Relaxed structures: RuCuBC

Films of RuCuBC with (010) faces were cut to different thicknesses. Each has the bulk's composition, and bare surfaces. Indices refer to the conventional cell of the ordered crystal (Amm2). The in-plane lattice was held at the bulk's, and all atoms relaxed.

The (010) surface of RuCuBC (Amm2), 3.5 Å film, relaxed in PBEsol (GPAW):
8
Lattice="2.7334 0 0 0 7.4937 0 0 0 14.7564" pbc="T T F"
Cu 0 2.6 6.441
B 1.367 7.053 6.521
C 0 0.371 6.749
Ru 1.367 4.963 6.678
C 0 4.118 8.007
Ru 1.367 1.217 8.078
B 1.367 3.306 8.236
Cu 0 6.347 8.315

The (010) surface of RuCuBC (Amm2), 5.3 Å film, relaxed in PBEsol (GPAW):
12
Lattice="2.7334 0 0 0 7.4937 0 0 0 16.5128" pbc="T T F"
Cu 0 2.508 6.467
B 1.367 7.162 6.491
C 0 0.346 6.593
Ru 1.367 4.822 6.631
Ru 1.367 1.22 8.256
B 1.367 3.353 8.256
C 0 4.323 8.256
Cu 0 6.391 8.256
C 0 0.346 9.92
Ru 1.367 4.822 9.882
Cu 0 2.508 10.046
B 1.367 7.162 10.022

The (010) surface of RuCuBC (Amm2), 7.0 Å film, relaxed in PBEsol (GPAW):
16
Lattice="2.7334 0 0 0 7.4937 0 0 0 18.2692" pbc="T T F"
Cu 0 2.42 6.424
C 0 0.351 6.53
B 1.367 7.241 6.493
Ru 1.367 4.668 6.612
Cu 0 6.373 8.13
Ru 1.367 1.189 8.35
B 1.367 3.384 8.285
C 0 4.348 8.297
Ru 1.367 4.936 9.919
C 0 0.602 9.972
B 1.367 7.131 9.984
Cu 0 2.626 10.139
Ru 1.367 0.921 11.657
C 0 4.097 11.739
B 1.367 3.495 11.776
Cu 0 6.167 11.845
